Tetragonal HfTiCu from first principles

The starting structure is a calculated one from the Open Quantum Materials Database.

Method
r2SCAN: meta-GGA DFT (our DFT code), gave the structure
HSE06: hybrid DFT (our DFT code), at the r2SCAN geometry
PBEsol: plane-wave DFT (Quantum ESPRESSO), relaxed for itself
PBEsol+SOC: plane-wave DFT (GPAW), at the r2SCAN geometry

Computing times, on virtual CPUs of a shared AMD EPYC server
Method | k-points | One run
r2SCAN (our DFT code) | 11×11×3 | 29 s on 1 CPU
r2SCAN (GPAW) | 11×11×3 | not given
PBEsol (Quantum ESPRESSO) | 11×11×3 | not given
PBEsol+SOC (GPAW) | 11×11×3 | not given
r2SCAN+D3(BJ)-ATM (our DFT code) | 11×11×3 | 23 s on 1 CPU
v2-sregTM (VASP) | 11×11×3 | not given
HSE06 (our DFT code) | 10×10×3 | 48 s on 4 CPUs
HSEsol (our DFT code) | 10×10×3 | 60 s on 4 CPUs
One run is the wall time to compute the 6-atom cell from scratch, at fixed geometry with those k-points, plus any analysis of its bands, orbitals and charges, which differs between methods.

HSE06 tends to make a metal's bands too wide and its moments too large, so a GGA is often nearer to measurement. The density of states is a broadened average over interpolated bands, and can be 20% or more from the value at the Fermi level itself.

Structure
The crystal is tetragonal (P4/nmm). Its primitive cell in extended XYZ format, in Å:
6
Lattice="3.0718 0 0 0 3.0718 0 0 0 10.7009" pbc="T T T"
Ti 1.536 0 4.471
Ti 0 1.536 6.23
Cu 1.536 0 7.745
Cu 0 1.536 2.956
Hf 1.536 0 1.084
Hf 0 1.536 9.617

Stability
At 0 K, the machine-learned potential PET-MAD-S 1.6 finds no imaginary vibration in a supercell of 24 atoms.

Properties
Formation energy (eV/atom): r2SCAN gives −0.130, PBEsol gives −0.137
Volume per atom (Å³): r2SCAN gives 16.83, PBEsol gives 16.40
Density of states at E_F (states/eV per atom): r2SCAN gives 0.50, HSE06 gives 0.37, PBEsol gives 0.59, PBEsol+SOC gives 0.61

It has no band gap in r2SCAN, and the states at the Fermi level are mainly Ti d and Hf d. It has none in HSE06 or HSEsol either.